Ca4Ir2TiPtN4 (Fmmm)

Ca4Ir2TiPtN4 was modelled from Ca2IrPtN2 (Pmmm) by replacing 50% of the Pt by Pd in an ordered pattern, then replacing Pd by Ti.

Structure relaxed by r2SCAN in the program VASP. Relaxed separately: PBEsol (VASP) and the machine-learned potential PET-OMat-S.

Computing times, on virtual CPUs of a shared Intel Xeon server
Method | k-points | One run
r2SCAN (VASP) | 6×6×6 | 3.4 min on 16 CPUs
PBEsol (VASP) | 6×6×6 | 2.7 min on 4 CPUs
PET-OMat-S | n/a | under 1 s on 1 CPU
One run is the wall time to compute the 12-atom cell from scratch, at fixed geometry with those k-points, plus any analysis of its bands, orbitals and charges, which differs between methods.

A machine-learned potential finds that this structure, once disturbed, distorts and gains at least 16 meV per atom. The density of states is a broadened average over interpolated bands, and can be 20% or more from the value at the Fermi level itself.

The crystal is orthorhombic (Fmmm). Its primitive cell in POSCAR format:
Ca4Ir2TiPtN4
1.0
-3.7112 3.9525 0
-3.7112 -3.9525 0
3.7112 0 6.6748
N Ca Ir Ti Pt
4 4 2 1 1
Direct
0.7598 0.7402 0
0.2402 0.2598 0
0.5 0 0.5
0 0.5 0.5
0.1252 0.1252 0.2504
0.6252 0.6252 0.2504
0.3748 0.3748 0.7496
0.8748 0.8748 0.7496
0.235 0.735 0.47
0.765 0.265 0.53
0 0.5 0
0.5 0 0

Property | r2SCAN | PBEsol | PET-OMat-S
Formation energy (eV/atom) | −0.891 | −0.811 | −0.786
Volume per atom (Å³) | 16.32 | 15.90 | 16.57
Bulk modulus (GPa) | n/a | n/a | 110
Density of states within 0.4 eV of E_F (states/eV per atom) | 0.35 | 0.45 | n/a

It has no band gap in r2SCAN.

At 0 K, PET-OMat-S finds it unstable, with imaginary vibration in a supercell of 48 atoms (down to 70i cm⁻¹).